Relaxed structures: TiTaRu2

Films of TiTaRu2 with (110) faces were cut to different thicknesses. Each has the bulk's composition, and bare surfaces. The in-plane lattice was held at the bulk's, and all atoms relaxed.

The (110) surface of TiTaRu2 (P4/mmm), 4.3 Å film, relaxed in PBEsol (GPAW):
8
Lattice="6.2862 0 0 0 4.339 0 0 0 15.1689" pbc="T T F"
Ti 0 0 6.521
Ta 3.143 0 6.504
Ru 1.571 2.17 6.642
Ru 4.716 2.17 6.642
Ru 1.571 0 8.527
Ru 4.716 0 8.527
Ti 0 2.17 8.648
Ta 3.143 2.17 8.665

The (110) surface of TiTaRu2 (P4/mmm), 6.5 Å film, relaxed in PBEsol (GPAW):
12
Lattice="6.2862 0 0 0 4.339 0 0 0 17.3378" pbc="T T F"
Ti 0 0 6.438
Ta 3.143 0 6.446
Ru 1.566 2.17 6.625
Ru 4.72 2.17 6.625
Ru 1.555 0 8.669
Ru 4.732 0 8.669
Ti 0 2.17 8.669
Ta 3.143 2.17 8.669
Ru 1.566 2.17 10.713
Ru 4.72 2.17 10.713
Ti 0 0 10.9
Ta 3.143 0 10.891

The (110) surface of TiTaRu2 (P4/mmm), 8.7 Å film, relaxed in PBEsol (GPAW):
16
Lattice="6.2862 0 0 0 4.339 0 0 0 19.5067" pbc="T T F"
Ti 0 0 6.402
Ta 3.143 0 6.412
Ru 1.566 2.17 6.628
Ru 4.72 2.17 6.628
Ru 1.553 0 8.649
Ru 4.733 0 8.649
Ti 0 2.17 8.621
Ta 3.143 2.17 8.626
Ti 0 0 10.886
Ta 3.143 0 10.881
Ru 1.553 2.17 10.858
Ru 4.733 2.17 10.858
Ru 1.566 0 12.878
Ru 4.72 0 12.878
Ti 0 2.17 13.105
Ta 3.143 2.17 13.095
